Computed properties of In2Ga3Al3N8 (Cm)

The starting structure is that of GaN (P6_3mc), with 3/8 of the Ga replaced by Al and 1/4 of the Ga replaced by In in one ordered arrangement.

Method
PBE: plane-wave DFT (VASP), gave the structure
SevenNet-0: machine-learned potential, relaxed for itself

Computing times, on virtual CPUs of a shared server
Method | k-points | One run
PBE (VASP) | 7×5×7 | 3.4 min on 8 CPUs
SevenNet-0 | n/a | under 1 s on 1 CPU
One run is the wall time to compute the 16-atom cell from scratch, at fixed geometry with those k-points, plus any analysis of its bands, orbitals and charges, which differs between methods.

Properties
Property | Method and value
Band gap (eV) | PBE gives 1.28
Formation energy (eV/atom) | PBE gives −0.609, SevenNet-0 gives −0.655
Volume per atom (Å³) | PBE gives 12.34, SevenNet-0 gives 12.33
Bulk modulus (GPa) | SevenNet-0 gives 174
Harmonic-mean electron mass (m_e) | PBE gives 0.170
Harmonic-mean hole mass (m_e) | PBE gives 0.53

In PBE the gap is direct; the valence edge is mainly N p.

Stability
At 0 K, SevenNet-0 finds no imaginary vibration in a supercell of 32 atoms.

Structure
The crystal is monoclinic, Cm (No. 8), with a = 21.963 Å, b = 3.263 Å, c = 5.697 Å, β = 104.8°. Its sites are N 2a (0.2843, 0, 0.948), 2a (0.8944, 0, 0.227), 2a (0.7830, 0, 0.450), 2a (0.4048, 0, 0.734), 2a (0.5268, 0, 0.166), 2a (0.1614, 0, 0.518), 2a (0.0311, 0, 0.726), 2a (0.6614, 0, 0.974); Al 2a (0.3734, 0, 0.035), 2a (0.8735, 0, 0.540), 2a (0.4977, 0, 0.830); Ga 2a (0.7546, 0, 0.083), 2a (0.2533, 0, 0.591), 2a (0.1272, 0, 0.798); In 2a (0.6271, 0, 0.290), 2a (0.9959, 0, 0.337). Al has 4 N at 1.85 to 2.01 Å; In has 4 N at 2.10 to 2.16 Å; Ga has 4 N at 1.93 to 2.05 Å.